Crystal record: ZrCuGe (P63/mmc)

The starting structure is a calculated one from the Open Quantum Materials Database.

How was it computed?
Structure relaxed by r2SCAN in our DFT code. Relaxed separately: the hybrid HSE06 (our DFT code).

Computing times, on virtual CPUs of a shared AMD EPYC server
Method | k-points | One run
r2SCAN (our DFT code) | 10×10×5 | 24 s on 1 CPU
LAK (VASP) | 10×10×5 | not given
HSE06 (our DFT code) | 8×8×4 | 46 s on 4 CPUs
HISS (our DFT code) | 8×8×4 | 45 s on 4 CPUs
One run is the wall time to compute the 6-atom cell from scratch, at fixed geometry with those k-points, plus any analysis of its bands, orbitals and charges, which differs between methods.

The plasma energy is the unscreened one, from the bands' slopes on the Fermi surface, which was sampled on a fine grid of its own, and not on the k-mesh. It is not the plasmon's energy, which is shifted by transitions between bands. Among metals that have been measured, Drude fits to optical data mostly come within 10% of such values for simple and noble metals. They are up to about 40% lower for transition metals and their compounds, and lower still for strongly correlated ones. The mean over directions is a root mean square. The product ρλ of resistivity and mean free path follows from the Fermi surface alone, which was sampled on a fine grid of its own, and not on the k-mesh. It assumes one mean free path λ for all electrons, and gives neither ρ nor λ by itself. The smaller it is, the less resistivity a thin film's or wire's surfaces add. As a guide to real films it is rough: among metals that have been measured, fits to resistivity against thickness match it for some, and are larger for most, at times tenfold. The mean over directions is a harmonic one, and can be far from the value in any one direction: here the values in the basal plane and along c differ by a factor of up to 2.1. HSE06 tends to make a metal's bands too wide and its moments too large, so a GGA is often nearer to measurement.

What does the calculation predict?
Method | Formation energy (eV/atom) | Volume per atom (Å³) | Drude plasma energy (mean over directions), in eV | Resistivity times mean free path, ρλ (mean over directions), in 10⁻¹⁶ Ω m²
r2SCAN | −0.601 | 16.33 | 4.09 | 15.7
HSE06 | −0.628 | 16.28 | n/a | n/a

It has no band gap in r2SCAN, and the states at the Fermi level are mainly Zr d. It has none in HSE06 or HISS either.

What is known of its stability?
At 0 K, r2SCAN finds no imaginary vibration at the zone centre, though PBEsol in our DFT code finds an imaginary vibration in a supercell of 192 atoms, which may only come from too few k-points.

Where are the atoms?
The crystal is hexagonal (P63/mmc). Its primitive cell in extended XYZ format, in Å:
6
Lattice="4.0919 0 0 -2.046 3.5437 0 0 0 6.757" pbc="T T T"
Cu 0 2.362 1.68
Cu 2.046 1.181 5.059
Ge 0 2.362 5.059
Ge 2.046 1.181 1.68
Zr 0 0 6.748
Zr 0 0 3.369